Computed properties of MgMnCu4Al2 (P4/mmm)

MgMnCu4Al2 was built from MgMnCu4Zn2 (P4/mmm) by replacing Zn by Al.

How was it computed?
VASP relaxed the cell in r2SCAN, with PBE PAW potentials (Mg, Al, Mn_pv, Cu), a 500 eV cutoff, Gaussian smearing of 0.1 eV. A copy was also relaxed with PBEsol (VASP).

Computing times, on virtual CPUs of a shared Intel Xeon server
Method | k-points | One run
r2SCAN (VASP) | 8×8×3 | not given
PBEsol (VASP) | 8×8×3 | not given
PBEsol+DMFT (w2dynamics) | 10×10×8 | 8 min on 8 CPUs
One run is the wall time to compute the 16-atom cell from scratch, at fixed geometry with those k-points, plus any analysis of its bands, orbitals and charges, which differs between methods. DMFT's k-points and times are for primitive cells, which can have fewer atoms, and one run covers its bands and all the iterations of its loop.

r2SCAN tends to overstate a metal's moments. The formation energy's elemental references include antiferromagnetic fcc Mn. Optical values are for the mean permittivity over polarisations, from direct transitions, broadened by 0.1 eV or more, and lack excitons, local fields and phonons. They have a k-mesh of their own (12×12×4), which can leave them a few per cent off. Free electrons have Gaussian fillings of 0.2 eV here, and an assumed damping of 0.1 eV. In tests on known metals, the reflectance of orange or red light was typically 5 points off, but up to 30 in coloured ones such as copper and gold. Bulk MgMnCu4Al2 was computed with one antiparallel order, which can lower its symmetry. At its relaxed geometry under PBEsol, the parallel order ends about 30 meV per magnetic atom lower, so the moment, gap and stability given are not the ground state's.

Where are the atoms?
The crystal is tetragonal (P4/mmm). Its 16-atom cell in fractional coordinates:
a, b, c = 4.26, 4.26, 11.775 Å; α, β, γ = 90°, 90°, 90°
Mg 0 0 0
Mg 0 0 0.5
Mn 0.5 0.5 0.25
Mn 0.5 0.5 0.75
Cu 0 0.5 0.1292
Cu 0 0.5 0.3708
Cu 0.5 0 0.1292
Cu 0.5 0 0.3708
Cu 0 0.5 0.6292
Cu 0 0.5 0.8708
Cu 0.5 0 0.6292
Cu 0.5 0 0.8708
Al 0 0 0.25
Al 0.5 0.5 0
Al 0 0 0.75
Al 0.5 0.5 0.5

What does the calculation predict?
Property | Method and value
Formation energy (eV/atom) | r2SCAN gives −0.206, PBEsol gives −0.131
Volume per atom (Å³) | r2SCAN gives 13.35, PBEsol gives 13.10
Reflectance at 589 nm (%) | r2SCAN gives 64.2, PBEsol gives 57.7
Refractive index at 589 nm | r2SCAN gives 2.23, PBEsol gives 2.41

It has no band gap in r2SCAN, and the states at the Fermi level are mainly Mn d and Cu d. Dynamical mean-field theory (PBEsol+DMFT in w2dynamics; U = 6 eV and J = 0.76 eV on Mn d) describes the paramagnet at 600 K. Such results depend on U and J. The paramagnet is a bad metal, in which d electrons of Mn scatter too strongly to form quasiparticles, so it has no mass enhancement. It has unscreened d moments of up to 3.4 μB.

What is known of its stability?
At 0 K, the machine-learned potential PET-OMat-S finds a vibration that is very soft or unstable.